Relaxed structures: Sr4SnTe5

A uniaxial stress strained Sr4SnTe5 along [001]. Positive strain is tensile. The atoms and the rest of the lattice relaxed, so that the only stress is the imposed one.

Sr4SnTe5 (I4/mmm), relaxed in SG4 (VASP):
{"group": "I4/mmm", "cell": {"a": 4.625, "c": 32.819}, "sites": [["Sn", "2a", 0, 0, 0], ["Sr", "4e", 0, 0, 0.1992], ["Sr", "4e", 0, 0, 0.401], ["Te", "2b", 0, 0, 0.5], ["Te", "4e", 0, 0, 0.0975], ["Te", "4e", 0, 0, 0.3001]]}

Sr4SnTe5 (I4/mmm), relaxed in WC (SIESTA):
{"group": "I4/mmm", "cell": {"a": 4.636, "c": 32.895}, "sites": [["Sn", "2a", 0, 0, 0], ["Sr", "4e", 0, 0, 0.1995], ["Sr", "4e", 0, 0, 0.4009], ["Te", "2b", 0, 0, 0.5], ["Te", "4e", 0, 0, 0.0982], ["Te", "4e", 0, 0, 0.3001]]}

Sr4SnTe5 (I4/mmm), -1.5% uniaxial strain along [001], relaxed in r2SCAN (our DFT code):
{"group": "I4/mmm", "cell": {"a": 4.705, "c": 32.824}, "sites": [["Sn", "2a", 0, 0, 0], ["Sr", "4e", 0, 0, 0.1994], ["Sr", "4e", 0, 0, 0.4009], ["Te", "2b", 0, 0, 0.5], ["Te", "4e", 0, 0, 0.098], ["Te", "4e", 0, 0, 0.3001]]}

Sr4SnTe5 (I4/mmm), -1.5% uniaxial strain along [001], relaxed in PBEsol (our DFT code):
{"group": "I4/mmm", "cell": {"a": 4.634, "c": 32.345}, "sites": [["Sn", "2a", 0, 0, 0], ["Sr", "4e", 0, 0, 0.1994], ["Sr", "4e", 0, 0, 0.4007], ["Te", "2b", 0, 0, 0.5], ["Te", "4e", 0, 0, 0.098], ["Te", "4e", 0, 0, 0.3]]}

Sr4SnTe5 (I4/mmm), -1.5% uniaxial strain along [001], relaxed in SG4 (VASP):
{"group": "I4/mmm", "cell": {"a": 4.631, "c": 32.326}, "sites": [["Sn", "2a", 0, 0, 0], ["Sr", "4e", 0, 0, 0.1992], ["Sr", "4e", 0, 0, 0.4007], ["Te", "2b", 0, 0, 0.5], ["Te", "4e", 0, 0, 0.0977], ["Te", "4e", 0, 0, 0.3]]}

Sr4SnTe5 (I4/mmm), -1.5% uniaxial strain along [001], relaxed in WC (SIESTA):
{"group": "I4/mmm", "cell": {"a": 4.643, "c": 32.401}, "sites": [["Sn", "2a", 0, 0, 0], ["Sr", "4e", 0, 0, 0.1994], ["Sr", "4e", 0, 0, 0.4007], ["Te", "2b", 0, 0, 0.5], ["Te", "4e", 0, 0, 0.0983], ["Te", "4e", 0, 0, 0.3]]}

Sr4SnTe5 (I4/mmm), -0.75% uniaxial strain along [001], relaxed in r2SCAN (our DFT code):
{"group": "I4/mmm", "cell": {"a": 4.701, "c": 33.074}, "sites": [["Sn", "2a", 0, 0, 0], ["Sr", "4e", 0, 0, 0.1994], ["Sr", "4e", 0, 0, 0.401], ["Te", "2b", 0, 0, 0.5], ["Te", "4e", 0, 0, 0.0979], ["Te", "4e", 0, 0, 0.3002]]}

Sr4SnTe5 (I4/mmm), -0.75% uniaxial strain along [001], relaxed in PBEsol (our DFT code):
{"group": "I4/mmm", "cell": {"a": 4.631, "c": 32.591}, "sites": [["Sn", "2a", 0, 0, 0], ["Sr", "4e", 0, 0, 0.1994], ["Sr", "4e", 0, 0, 0.4008], ["Te", "2b", 0, 0, 0.5], ["Te", "4e", 0, 0, 0.0979], ["Te", "4e", 0, 0, 0.3001]]}

Sr4SnTe5 (I4/mmm), -0.75% uniaxial strain along [001], relaxed in SG4 (VASP):
{"group": "I4/mmm", "cell": {"a": 4.628, "c": 32.572}, "sites": [["Sn", "2a", 0, 0, 0], ["Sr", "4e", 0, 0, 0.1992], ["Sr", "4e", 0, 0, 0.4009], ["Te", "2b", 0, 0, 0.5], ["Te", "4e", 0, 0, 0.0976], ["Te", "4e", 0, 0, 0.3]]}

Sr4SnTe5 (I4/mmm), -0.75% uniaxial strain along [001], relaxed in WC (SIESTA):
{"group": "I4/mmm", "cell": {"a": 4.64, "c": 32.648}, "sites": [["Sn", "2a", 0, 0, 0], ["Sr", "4e", 0, 0, 0.1995], ["Sr", "4e", 0, 0, 0.4008], ["Te", "2b", 0, 0, 0.5], ["Te", "4e", 0, 0, 0.0983], ["Te", "4e", 0, 0, 0.3]]}

Sr4SnTe5 (I4/mmm), +0.75% uniaxial strain along [001], relaxed in r2SCAN (our DFT code):
{"group": "I4/mmm", "cell": {"a": 4.693, "c": 33.573}, "sites": [["Sn", "2a", 0, 0, 0], ["Sr", "4e", 0, 0, 0.1994], ["Sr", "4e", 0, 0, 0.4013], ["Te", "2b", 0, 0, 0.5], ["Te", "4e", 0, 0, 0.0978], ["Te", "4e", 0, 0, 0.3003]]}

Sr4SnTe5 (I4/mmm), +0.75% uniaxial strain along [001], relaxed in PBEsol (our DFT code):
{"group": "I4/mmm", "cell": {"a": 4.624, "c": 33.084}, "sites": [["Sn", "2a", 0, 0, 0], ["Sr", "4e", 0, 0, 0.1994], ["Sr", "4e", 0, 0, 0.4011], ["Te", "2b", 0, 0, 0.5], ["Te", "4e", 0, 0, 0.0977], ["Te", "4e", 0, 0, 0.3002]]}

Sr4SnTe5 (I4/mmm), +0.75% uniaxial strain along [001], relaxed in SG4 (VASP):
{"group": "I4/mmm", "cell": {"a": 4.622, "c": 33.065}, "sites": [["Sn", "2a", 0, 0, 0], ["Sr", "4e", 0, 0, 0.1992], ["Sr", "4e", 0, 0, 0.4011], ["Te", "2b", 0, 0, 0.5], ["Te", "4e", 0, 0, 0.0974], ["Te", "4e", 0, 0, 0.3002]]}

Sr4SnTe5 (I4/mmm), +0.75% uniaxial strain along [001], relaxed in WC (SIESTA):
{"group": "I4/mmm", "cell": {"a": 4.633, "c": 33.141}, "sites": [["Sn", "2a", 0, 0, 0], ["Sr", "4e", 0, 0, 0.1995], ["Sr", "4e", 0, 0, 0.4011], ["Te", "2b", 0, 0, 0.5], ["Te", "4e", 0, 0, 0.0981], ["Te", "4e", 0, 0, 0.3002]]}

Sr4SnTe5 (I4/mmm), +1.5% uniaxial strain along [001], relaxed in r2SCAN (our DFT code):
{"group": "I4/mmm", "cell": {"a": 4.689, "c": 33.823}, "sites": [["Sn", "2a", 0, 0, 0], ["Sr", "4e", 0, 0, 0.1994], ["Sr", "4e", 0, 0, 0.4014], ["Te", "2b", 0, 0, 0.5], ["Te", "4e", 0, 0, 0.0977], ["Te", "4e", 0, 0, 0.3003]]}

Sr4SnTe5 (I4/mmm), +1.5% uniaxial strain along [001], relaxed in PBEsol (our DFT code):
{"group": "I4/mmm", "cell": {"a": 4.621, "c": 33.33}, "sites": [["Sn", "2a", 0, 0, 0], ["Sr", "4e", 0, 0, 0.1994], ["Sr", "4e", 0, 0, 0.4012], ["Te", "2b", 0, 0, 0.5], ["Te", "4e", 0, 0, 0.0976], ["Te", "4e", 0, 0, 0.3002]]}

Sr4SnTe5 (I4/mmm), +1.5% uniaxial strain along [001], relaxed in SG4 (VASP):
{"group": "I4/mmm", "cell": {"a": 4.619, "c": 33.311}, "sites": [["Sn", "2a", 0, 0, 0], ["Sr", "4e", 0, 0, 0.1992], ["Sr", "4e", 0, 0, 0.4013], ["Te", "2b", 0, 0, 0.5], ["Te", "4e", 0, 0, 0.0972], ["Te", "4e", 0, 0, 0.3002]]}

Sr4SnTe5 (I4/mmm), +1.5% uniaxial strain along [001], relaxed in WC (SIESTA):
{"group": "I4/mmm", "cell": {"a": 4.63, "c": 33.388}, "sites": [["Sn", "2a", 0, 0, 0], ["Sr", "4e", 0, 0, 0.1995], ["Sr", "4e", 0, 0, 0.4012], ["Te", "2b", 0, 0, 0.5], ["Te", "4e", 0, 0, 0.098], ["Te", "4e", 0, 0, 0.3001]]}

Sr4SnTe5 (I4/mmm), +1.5% uniaxial strain along [001], other dimensions held, relaxed in r2SCAN (our DFT code):
{"group": "I4/mmm", "cell": {"a": 4.697, "c": 33.823}, "sites": [["Sn", "2a", 0, 0, 0], ["Sr", "4e", 0, 0, 0.1994], ["Sr", "4e", 0, 0, 0.4014], ["Te", "2b", 0, 0, 0.5], ["Te", "4e", 0, 0, 0.0977], ["Te", "4e", 0, 0, 0.3003]]}

Sr4SnTe5 (I4/mmm), +1.5% uniaxial strain along [001], other dimensions held, relaxed in PBEsol (our DFT code):
{"group": "I4/mmm", "cell": {"a": 4.628, "c": 33.33}, "sites": [["Sn", "2a", 0, 0, 0], ["Sr", "4e", 0, 0, 0.1994], ["Sr", "4e", 0, 0, 0.4012], ["Te", "2b", 0, 0, 0.5], ["Te", "4e", 0, 0, 0.0976], ["Te", "4e", 0, 0, 0.3002]]}

Sr4SnTe5 (I4/mmm), +1.5% uniaxial strain along [001], other dimensions held, relaxed in SG4 (VASP):
{"group": "I4/mmm", "cell": {"a": 4.625, "c": 33.311}, "sites": [["Sn", "2a", 0, 0, 0], ["Sr", "4e", 0, 0, 0.1993], ["Sr", "4e", 0, 0, 0.4013], ["Te", "2b", 0, 0, 0.5], ["Te", "4e", 0, 0, 0.0972], ["Te", "4e", 0, 0, 0.3002]]}

Sr4SnTe5 (I4/mmm), +1.5% uniaxial strain along [001], other dimensions held, relaxed in WC (SIESTA):
{"group": "I4/mmm", "cell": {"a": 4.636, "c": 33.388}, "sites": [["Sn", "2a", 0, 0, 0], ["Sr", "4e", 0, 0, 0.1995], ["Sr", "4e", 0, 0, 0.4012], ["Te", "2b", 0, 0, 0.5], ["Te", "4e", 0, 0, 0.098], ["Te", "4e", 0, 0, 0.3001]]}
